Relaxed structures: Si4CGe3

In Si4CGe3, every Si atom was replaced by Sn or Pb. Each began in the structure of Si4CGe3, and the atoms and the lattice relaxed within its symmetry.

Si4CGe3 (P-4m2), relaxed in PBEsol (our DFT code):
{"group": "P-4m2", "cell": {"a": 3.691, "c": 10.562}, "sites": [["C", "1d", 0, 0, 0.5], ["Ge", "1a", 0, 0, 0], ["Ge", "2f", 0.5, 0.5, 0.2726], ["Si", "2g", 0, 0.5, 0.1369], ["Si", "2g", 0, 0.5, 0.5903]]}

Si4CGe3 (P-4m2), relaxed in r2SCAN-L (VASP):
{"group": "P-4m2", "cell": {"a": 3.701, "c": 10.596}, "sites": [["C", "1d", 0, 0, 0.5], ["Ge", "1a", 0, 0, 0], ["Ge", "2f", 0.5, 0.5, 0.2714], ["Si", "2g", 0, 0.5, 0.1361], ["Si", "2g", 0, 0.5, 0.5929]]}

Sn4CGe3 (P-4m2), relaxed in r2SCAN (our DFT code):
{"group": "P-4m2", "cell": {"a": 4.138, "c": 11.769}, "sites": [["C", "1d", 0, 0, 0.5], ["Ge", "1a", 0, 0, 0], ["Ge", "2f", 0.5, 0.5, 0.2695], ["Sn", "2g", 0, 0.5, 0.1354], ["Sn", "2g", 0, 0.5, 0.5957]]}

Sn4CGe3 (P-4m2), relaxed in PBEsol (our DFT code):
{"group": "P-4m2", "cell": {"a": 4.123, "c": 11.757}, "sites": [["C", "1d", 0, 0, 0.5], ["Ge", "1a", 0, 0, 0], ["Ge", "2f", 0.5, 0.5, 0.2704], ["Sn", "2g", 0, 0.5, 0.136], ["Sn", "2g", 0, 0.5, 0.5939]]}

Pb4CGe3 (P-4m2), relaxed in PBEsol (our DFT code):
{"group": "P-4m2", "cell": {"a": 4.264, "c": 12.32}, "sites": [["C", "1d", 0, 0, 0.5], ["Ge", "1a", 0, 0, 0], ["Ge", "2f", 0.5, 0.5, 0.2688], ["Pb", "2g", 0, 0.5, 0.1359], ["Pb", "2g", 0, 0.5, 0.5943]]}
